Relaxed structures: Ca3CoC4

In Ca3CoC4, every Ca atom was replaced by Li, Y or Ba. Each began in the structure of Ca3CoC4, and the atoms and the lattice relaxed within its symmetry.

Ca3CoC4 (C2/m), relaxed in PBEsol (our DFT code):
{"group": "C2/m", "cell": {"a": 15.027, "b": 3.547, "c": 4.601, "beta": 104.12}, "sites": [["C", "4i", 0.0953, 0.5, 0.3275], ["C", "4i", 0.1559, 0.5, 0.1657], ["Ca", "2a", 0, 0, 0], ["Ca", "4i", 0.1702, 0, 0.7118], ["Co", "2d", 0, 0.5, 0.5]]}

Ca3CoC4 (C2/m), relaxed in r2SCAN+rVV10 (our DFT code):
{"group": "C2/m", "cell": {"a": 15.162, "b": 3.567, "c": 4.594, "beta": 103.55}, "sites": [["C", "4i", 0.0952, 0.5, 0.3285], ["C", "4i", 0.157, 0.5, 0.1736], ["Ca", "2a", 0, 0, 0], ["Ca", "4i", 0.1703, 0, 0.7106], ["Co", "2d", 0, 0.5, 0.5]]}

Ca3CoC4 (C2/m), relaxed in HSE06 (our DFT code):
{"group": "C2/m", "cell": {"a": 15.394, "b": 3.641, "c": 4.498, "beta": 103.27}, "sites": [["C", "4i", 0.0948, 0.5, 0.3297], ["C", "4i", 0.1589, 0.5, 0.1864], ["Ca", "2a", 0, 0, 0], ["Ca", "4i", 0.171, 0, 0.7056], ["Co", "2d", 0, 0.5, 0.5]]}

Ca3CoC4 (C2/m), relaxed in HSEsol (our DFT code):
{"group": "C2/m", "cell": {"a": 15.292, "b": 3.594, "c": 4.455, "beta": 103.3}, "sites": [["C", "4i", 0.0948, 0.5, 0.3296], ["C", "4i", 0.1587, 0.5, 0.1827], ["Ca", "2a", 0, 0, 0], ["Ca", "4i", 0.171, 0, 0.7077], ["Co", "2d", 0, 0.5, 0.5]]}

Ca3CoC4 (C2/m), relaxed in LDA (SIESTA):
{"group": "C2/m", "cell": {"a": 14.83, "b": 3.497, "c": 4.586, "beta": 104.69}, "sites": [["C", "4i", 0.0956, 0.5, 0.327], ["C", "4i", 0.1549, 0.5, 0.1522], ["Ca", "2a", 0, 0, 0], ["Ca", "4i", 0.1702, 0, 0.7138], ["Co", "2d", 0, 0.5, 0.5]]}

Li3CoC4 (Immm), spin-polarized, relaxed in PBEsol (our DFT code) (doubtful: two programs disagree under PBEsol):
{"group": "Immm", "cell": {"a": 3.428, "b": 4.199, "c": 10.86}, "sites": [["C", "8l", 0, 0.3481, 0.3866], ["Co", "2c", 0, 0, 0.5], ["Li", "2a", 0, 0, 0], ["Li", "4j", 0, 0.5, 0.1813]]}

Li3CoC4 (Immm), spin-polarized, relaxed in r2SCAN+rVV10 (our DFT code):
{"group": "Immm", "cell": {"a": 3.417, "b": 4.216, "c": 10.973}, "sites": [["C", "8l", 0, 0.3501, 0.3853], ["Co", "2c", 0, 0, 0.5], ["Li", "2a", 0, 0, 0], ["Li", "4j", 0, 0.5, 0.1815]]}

Li3CoC4 (Immm), spin-polarized, relaxed in HSE06 (our DFT code):
{"group": "Immm", "cell": {"a": 3.439, "b": 4.238, "c": 11.055}, "sites": [["C", "8l", 0, 0.3524, 0.3846], ["Co", "2c", 0, 0, 0.5], ["Li", "2a", 0, 0, 0], ["Li", "4j", 0, 0.5, 0.1797]]}

Li3CoC4 (Immm), spin-polarized, relaxed in HSEsol (our DFT code):
{"group": "Immm", "cell": {"a": 3.408, "b": 4.207, "c": 10.955}, "sites": [["C", "8l", 0, 0.3513, 0.3851], ["Co", "2c", 0, 0, 0.5], ["Li", "2a", 0, 0, 0], ["Li", "4j", 0, 0.5, 0.1798]]}

Y3CoC4 (C2/m), relaxed in r2SCAN (our DFT code):
{"group": "C2/m", "cell": {"a": 16.104, "b": 3.577, "c": 4.062, "beta": 99.01}, "sites": [["C", "4i", 0.0966, 0.5, 0.3336], ["C", "4i", 0.1713, 0.5, 0.2198], ["Co", "2d", 0, 0.5, 0.5], ["Y", "2a", 0, 0, 0], ["Y", "4i", 0.1777, 0, 0.7091]]}

Y3CoC4 (C2/m), relaxed in PBEsol (our DFT code):
{"group": "C2/m", "cell": {"a": 16.039, "b": 3.528, "c": 4.022, "beta": 99.27}, "sites": [["C", "4i", 0.0971, 0.5, 0.3318], ["C", "4i", 0.1721, 0.5, 0.2178], ["Co", "2d", 0, 0.5, 0.5], ["Y", "2a", 0, 0, 0], ["Y", "4i", 0.1774, 0, 0.7118]]}

Y3CoC4 (C2/m), relaxed in r2SCAN+rVV10 (our DFT code):
{"group": "C2/m", "cell": {"a": 16.083, "b": 3.564, "c": 4.045, "beta": 98.98}, "sites": [["C", "4i", 0.0967, 0.5, 0.333], ["C", "4i", 0.1715, 0.5, 0.2188], ["Co", "2d", 0, 0.5, 0.5], ["Y", "2a", 0, 0, 0], ["Y", "4i", 0.1775, 0, 0.7102]]}

Y3CoC4 (C2/m), relaxed in HSE06 (our DFT code):
{"group": "C2/m", "cell": {"a": 16.052, "b": 3.564, "c": 4.058, "beta": 99.19}, "sites": [["C", "4i", 0.0961, 0.5, 0.3331], ["C", "4i", 0.1707, 0.5, 0.2192], ["Co", "2d", 0, 0.5, 0.5], ["Y", "2a", 0, 0, 0], ["Y", "4i", 0.178, 0, 0.7083]]}

Y3CoC4 (C2/m), relaxed in HSEsol (our DFT code):
{"group": "C2/m", "cell": {"a": 15.979, "b": 3.533, "c": 4.012, "beta": 99.07}, "sites": [["C", "4i", 0.0963, 0.5, 0.333], ["C", "4i", 0.1712, 0.5, 0.2187], ["Co", "2d", 0, 0.5, 0.5], ["Y", "2a", 0, 0, 0], ["Y", "4i", 0.1777, 0, 0.7106]]}

Ba3CoC4 (C2/m), relaxed in PBEsol (our DFT code) (doubtful: two programs disagree under PBEsol):
{"group": "C2/m", "cell": {"a": 16.959, "b": 4.001, "c": 4.757, "beta": 98.99}, "sites": [["Ba", "2a", 0, 0, 0], ["Ba", "4i", 0.1717, 0, 0.7195], ["C", "4i", 0.0917, 0.5, 0.3486], ["C", "4i", 0.1548, 0.5, 0.2241], ["Co", "2d", 0, 0.5, 0.5]]}

Ba3CoC4 (C2/m), relaxed in r2SCAN+rVV10 (our DFT code):
{"group": "C2/m", "cell": {"a": 17.045, "b": 4.047, "c": 4.803, "beta": 98.79}, "sites": [["Ba", "2a", 0, 0, 0], ["Ba", "4i", 0.1716, 0, 0.7191], ["C", "4i", 0.0915, 0.5, 0.3498], ["C", "4i", 0.1546, 0.5, 0.2292], ["Co", "2d", 0, 0.5, 0.5]]}

Ba3CoC4 (C2/m), relaxed in HSE06 (our DFT code):
{"group": "C2/m", "cell": {"a": 17.011, "b": 4.092, "c": 4.848, "beta": 99.44}, "sites": [["Ba", "2a", 0, 0, 0], ["Ba", "4i", 0.1709, 0, 0.7088], ["C", "4i", 0.091, 0.5, 0.3489], ["C", "4i", 0.1541, 0.5, 0.2327], ["Co", "2d", 0, 0.5, 0.5]]}

Ba3CoC4 (C2/m), relaxed in HSEsol (our DFT code):
{"group": "C2/m", "cell": {"a": 16.935, "b": 4.027, "c": 4.754, "beta": 99.02}, "sites": [["Ba", "2a", 0, 0, 0], ["Ba", "4i", 0.1711, 0, 0.7153], ["C", "4i", 0.0913, 0.5, 0.3488], ["C", "4i", 0.1545, 0.5, 0.2284], ["Co", "2d", 0, 0.5, 0.5]]}

Ba3CoC4 (C2/m), relaxed in LDA (SIESTA):
{"group": "C2/m", "cell": {"a": 16.991, "b": 3.971, "c": 4.673, "beta": 98.83}, "sites": [["Ba", "2a", 0, 0, 0], ["Ba", "4i", 0.1722, 0, 0.7226], ["C", "4i", 0.0916, 0.5, 0.3505], ["C", "4i", 0.1557, 0.5, 0.2204], ["Co", "2d", 0, 0.5, 0.5]]}

Y3CoC4 (C2/m), held on the lattice of Ca3CoC4, relaxed in r2SCAN (our DFT code):
{"group": "C2/m", "cell": {"a": 15.192, "b": 3.588, "c": 4.613, "beta": 103.57}, "sites": [["C", "4i", 0.0931, 0.5, 0.3303], ["C", "4i", 0.1646, 0.5, 0.2036], ["Co", "2d", 0, 0.5, 0.5], ["Y", "2a", 0, 0, 0], ["Y", "4i", 0.1725, 0, 0.6878]]}

Y3CoC4 (C2/m), held on the lattice of Ca3CoC4, relaxed in PBEsol (our DFT code):
{"group": "C2/m", "cell": {"a": 15.026, "b": 3.547, "c": 4.601, "beta": 104.13}, "sites": [["C", "4i", 0.0934, 0.5, 0.3281], ["C", "4i", 0.1632, 0.5, 0.1909], ["Co", "2d", 0, 0.5, 0.5], ["Y", "2a", 0, 0, 0], ["Y", "4i", 0.1721, 0, 0.692]]}

Y3CoC4 (C2/m), held on the lattice of Ca3CoC4, relaxed in r2SCAN+rVV10 (our DFT code):
{"group": "C2/m", "cell": {"a": 15.161, "b": 3.567, "c": 4.595, "beta": 103.55}, "sites": [["C", "4i", 0.0933, 0.5, 0.3298], ["C", "4i", 0.1642, 0.5, 0.1994], ["Co", "2d", 0, 0.5, 0.5], ["Y", "2a", 0, 0, 0], ["Y", "4i", 0.1725, 0, 0.6905]]}

Y3CoC4 (C2/m), held on the lattice of Ca3CoC4, relaxed in HSE06 (our DFT code):
{"group": "C2/m", "cell": {"a": 15.407, "b": 3.644, "c": 4.49, "beta": 103.24}, "sites": [["C", "4i", 0.0927, 0.5, 0.3312], ["C", "4i", 0.1657, 0.5, 0.2133], ["Co", "2d", 0, 0.5, 0.5], ["Y", "2a", 0, 0, 0], ["Y", "4i", 0.1748, 0, 0.6859]]}

Y3CoC4 (C2/m), held on the lattice of Ca3CoC4, relaxed in HSEsol (our DFT code):
{"group": "C2/m", "cell": {"a": 15.295, "b": 3.595, "c": 4.452, "beta": 103.29}, "sites": [["C", "4i", 0.0928, 0.5, 0.3306], ["C", "4i", 0.1654, 0.5, 0.2078], ["Co", "2d", 0, 0.5, 0.5], ["Y", "2a", 0, 0, 0], ["Y", "4i", 0.1744, 0, 0.6897]]}
